Relaxed structures: MgGa2GeN4

One point defect at a time was put into MgGa2GeN4: Mg vacancy; Ge-on-Mg antisite; Mg-on-Ge antisite. The perfect cell has 32 atoms. Its lattice was held, and the atoms relaxed.

A neutral Mg vacancy in MgGa2GeN4 (I-4), 32-atom cell, spin-polarized, relaxed in PBEsol:
{"group": "I-4", "cell": {"a": 6.37, "c": 18.197}, "sites": [["Ga", "4e", 0, 0, 0.2514], ["Ga", "4f", 0, 0.5, 0.0043], ["Ga", "8g", 0.2493, 0.7506, 0.1253], ["Ge", "8g", 0.2471, 0.7509, 0.8745], ["Mg", "2a", 0, 0, 0], ["Mg", "2c", 0, 0.5, 0.25], ["Mg", "2d", 0, 0.5, 0.75], ["N", "8g", 0.0066, 0.2826, 0.5694], ["N", "8g", 0.0074, 0.7623, 0.8143], ["N", "8g", 0.0081, 0.2573, 0.0667], ["N", "8g", 0.0088, 0.7597, 0.3168]]}

A neutral Ge-on-Mg antisite in MgGa2GeN4 (I-4), 32-atom cell, relaxed in PBEsol:
{"group": "I-4", "cell": {"a": 6.37, "c": 18.197}, "sites": [["Ga", "4e", 0, 0, 0.2515], ["Ga", "4f", 0, 0.5, 0.0015], ["Ga", "8g", 0.2468, 0.7512, 0.1262], ["Ge", "2b", 0, 0, 0.5], ["Ge", "8g", 0.2467, 0.2481, 0.1264], ["Mg", "2a", 0, 0, 0], ["Mg", "2c", 0, 0.5, 0.25], ["Mg", "2d", 0, 0.5, 0.75], ["N", "8g", 0.0075, 0.7617, 0.8144], ["N", "8g", 0.0078, 0.2661, 0.5678], ["N", "8g", 0.0082, 0.7587, 0.3162], ["N", "8g", 0.0082, 0.2588, 0.066]]}

A neutral Mg-on-Ge antisite in MgGa2GeN4 (I-4), 32-atom cell, spin-polarized, relaxed in PBEsol:
{"group": "I-4", "cell": {"a": 6.37, "c": 18.197}, "sites": [["Ga", "4e", 0, 0, 0.2507], ["Ga", "4f", 0, 0.5, 0.0028], ["Ga", "8g", 0.2443, 0.2503, 0.6243], ["Ge", "2a", 0, 0, 0], ["Ge", "2b", 0, 0, 0.5], ["Ge", "2d", 0, 0.5, 0.75], ["Mg", "2c", 0, 0.5, 0.25], ["Mg", "8g", 0.2483, 0.2505, 0.8755], ["N", "8g", 0.0078, 0.2463, 0.5566], ["N", "8g", 0.0102, 0.7414, 0.8092], ["N", "8g", 0.011, 0.7613, 0.3144], ["N", "8g", 0.0121, 0.2396, 0.0599]]}
